Relaxed structures: Nb2W3Mo4

Films of Nb2W3Mo4 with (11-20) faces were cut to different thicknesses. Each has the bulk's composition, and bare surfaces. Indices refer to the conventional cell of the ordered crystal (P-3m1). The in-plane lattice was held at the bulk's, and all atoms relaxed.

The (11-20) surface of Nb2W3Mo4 (P-3m1), 4.5 Å film, relaxed in r2SCAN:
18
Lattice="8.3289 0 0 0 7.7796 0 0 0 15.231" pbc="T T F"
Nb 6.478 1.275 6.443
Nb 1.851 6.505 6.443
Mo 0.98 1.365 6.584
Mo 2.75 3.856 6.577
Mo 5.579 3.923 6.577
Mo 7.348 6.415 6.584
W 3.623 1.267 6.665
W 0 3.89 6.722
W 4.706 6.513 6.665
W 0 0 8.509
Mo 7.348 2.525 8.647
W 4.706 2.623 8.566
W 3.623 5.157 8.566
Mo 0.98 5.255 8.647
Mo 5.579 0.033 8.654
Mo 2.75 7.746 8.654
Nb 1.851 2.615 8.788
Nb 6.478 5.164 8.788

The (11-20) surface of Nb2W3Mo4 (P-3m1), 4.5 Å film, relaxed in PBEsol:
18
Lattice="8.2793 0 0 0 7.7286 0 0 0 15.231" pbc="T T F"
Nb 6.441 1.27 6.454
Nb 1.838 6.459 6.454
Mo 0.974 1.354 6.597
Mo 2.735 3.832 6.587
Mo 5.544 3.897 6.587
Mo 7.305 6.374 6.597
W 3.608 1.263 6.662
W 0 3.864 6.714
W 4.672 6.466 6.662
W 0 0 8.517
Mo 5.544 0.033 8.644
Mo 7.305 2.51 8.634
W 4.672 2.602 8.569
W 3.608 5.127 8.569
Mo 0.974 5.218 8.634
Mo 2.735 7.696 8.644
Nb 1.838 2.595 8.777
Nb 6.441 5.134 8.777

The (11-20) surface of Nb2W3Mo4 (P-3m1), 6.7 Å film, relaxed in r2SCAN:
27
Lattice="8.3289 0 0 0 7.7796 0 0 0 17.462" pbc="T T F"
Mo 0.941 1.333 6.547
Nb 6.505 1.288 6.454
Mo 7.388 6.447 6.547
Nb 1.824 6.492 6.454
W 3.663 1.268 6.604
W 0 3.89 6.613
Mo 2.812 3.874 6.567
Mo 5.517 3.905 6.567
W 4.666 6.511 6.604
W 0 0 8.731
Mo 2.784 0.003 8.731
Nb 1.844 2.6 8.731
W 4.669 2.579 8.731
Mo 7.395 2.574 8.731
Mo 0.934 5.206 8.731
W 3.66 5.201 8.731
Nb 6.485 5.179 8.731
Mo 5.545 7.777 8.731
W 0 3.89 10.849
Mo 0.941 1.333 10.915
W 3.663 1.268 10.858
Mo 2.812 3.874 10.895
Mo 5.517 3.905 10.895
Mo 7.388 6.447 10.915
W 4.666 6.511 10.858
Nb 6.505 1.288 11.008
Nb 1.824 6.492 11.008

The (11-20) surface of Nb2W3Mo4 (P-3m1), 6.7 Å film, relaxed in PBEsol:
27
Lattice="8.2793 0 0 0 7.7286 0 0 0 17.462" pbc="T T F"
Nb 6.467 1.282 6.471
Nb 1.812 6.447 6.471
Mo 0.937 1.322 6.564
W 3.645 1.261 6.608
W 0 3.864 6.618
Mo 2.788 3.851 6.584
Mo 5.491 3.877 6.584
Mo 7.343 6.407 6.564
W 4.634 6.468 6.608
W 0 0 8.731
Mo 2.767 0.001 8.731
Nb 1.833 2.582 8.731
W 4.639 2.561 8.731
Mo 7.353 2.558 8.731
Nb 6.447 5.147 8.731
Mo 0.926 5.171 8.731
W 3.64 5.168 8.731
Mo 5.513 7.728 8.731
W 0 3.864 10.844
Mo 0.937 1.322 10.898
W 3.645 1.261 10.854
Mo 2.788 3.851 10.878
Mo 5.491 3.877 10.878
Mo 7.343 6.407 10.898
W 4.634 6.468 10.854
Nb 6.467 1.282 10.991
Nb 1.812 6.447 10.991

The (11-20) surface of Nb2W3Mo4 (P-3m1), 8.9 Å film, relaxed in r2SCAN:
36
Lattice="8.3289 0 0 0 7.7796 0 0 0 19.693" pbc="T T F"
Nb 6.488 1.292 6.457
Nb 1.841 6.487 6.457
Mo 0.941 1.329 6.551
W 3.668 1.278 6.602
W 0 3.89 6.623
Mo 2.808 3.876 6.558
Mo 5.521 3.904 6.558
W 4.661 6.501 6.602
Mo 7.388 6.451 6.551
W 0 0 8.678
Mo 2.796 0.002 8.723
Nb 1.841 2.596 8.735
W 4.66 2.588 8.704
Mo 7.397 2.585 8.718
Mo 0.932 5.195 8.718
W 3.669 5.192 8.704
Nb 6.488 5.183 8.735
Mo 5.533 7.777 8.723
Mo 0.932 1.305 10.975
W 3.669 1.302 10.989
Nb 6.488 1.294 10.958
W 0 3.89 11.015
Mo 2.796 3.892 10.97
Mo 5.533 3.887 10.97
Nb 1.841 6.486 10.958
W 4.66 6.477 10.989
Mo 7.397 6.475 10.975
W 0 0 13.07
Mo 5.521 0.014 13.135
W 4.661 2.612 13.091
Mo 7.388 2.561 13.142
Mo 0.941 5.219 13.142
W 3.668 5.168 13.091
Mo 2.808 7.766 13.135
Nb 1.841 2.597 13.236
Nb 6.488 5.182 13.236

The (11-20) surface of Nb2W3Mo4 (P-3m1), 8.9 Å film, relaxed in PBEsol:
36
Lattice="8.2793 0 0 0 7.7286 0 0 0 19.693" pbc="T T F"
Nb 6.452 1.284 6.486
Nb 1.828 6.445 6.486
Mo 0.938 1.319 6.576
W 3.648 1.271 6.616
W 0 3.864 6.638
Mo 2.788 3.851 6.581
Mo 5.491 3.878 6.581
Mo 7.341 6.409 6.576
W 4.631 6.457 6.616
W 0 0 8.691
Mo 2.777 0 8.732
Mo 5.502 0 8.732
Nb 1.83 2.579 8.743
W 4.629 2.57 8.715
Mo 7.353 2.569 8.728
Nb 6.449 5.15 8.743
Mo 0.926 5.16 8.728
W 3.65 5.158 8.715
Nb 6.449 1.286 10.95
Nb 1.83 6.443 10.95
Mo 0.926 1.295 10.965
W 3.65 1.294 10.978
W 0 3.864 11.002
Mo 2.777 3.864 10.961
Mo 5.502 3.865 10.961
W 4.629 6.435 10.978
Mo 7.353 6.433 10.965
W 0 0 13.055
Mo 5.491 0.014 13.112
Mo 7.341 2.545 13.117
W 4.631 2.593 13.077
W 3.648 5.136 13.077
Mo 0.938 5.184 13.117
Mo 2.788 7.715 13.112
Nb 1.828 2.58 13.207
Nb 6.452 5.148 13.207
